Relaxed structures: MoWCo4

One point defect at a time was put into MoWCo4: Co-on-Mo antisite; Mo-on-Co antisite. The perfect cell has 24 atoms. Its lattice was held, and the atoms relaxed.

A neutral Co-on-Mo antisite in MoWCo4 (F-43m), 24-atom cell, spin-polarized, relaxed in PBEsol (VASP):
{"group": "P-43m", "cell": {"a": 6.528}, "sites": [["Co", "1a", 0, 0, 0], ["Co", "4e", 0.3754, 0.3754, 0.3754], ["Co", "12i", 0.1251, 0.1251, 0.3737], ["Mo", "3c", 0, 0.5, 0.5], ["W", "4e", 0.2415, 0.2415, 0.7585]]}

A neutral Mo-on-Co antisite in MoWCo4 (F-43m), 24-atom cell, spin-polarized, relaxed in PBEsol (VASP):
{"group": "R3m", "cell": {"a": 9.232, "c": 11.306}, "sites": [["Co", "9b", 0.0847, 0.1695, 0.7938], ["Co", "9b", 0.1672, 0.3345, 0.9585], ["Co", "9b", 0.1696, 0.0848, 0.4576], ["Co", "18c", 0, 0.2497, 0.1246], ["Mo", "3a", 0, 0, 0.0032], ["Mo", "3a", 0, 0, 0.6257], ["Mo", "9b", 0.0108, 0.5054, 0.9999], ["W", "3a", 0, 0, 0.2479], ["W", "9b", 0.1728, 0.3456, 0.5819]]}
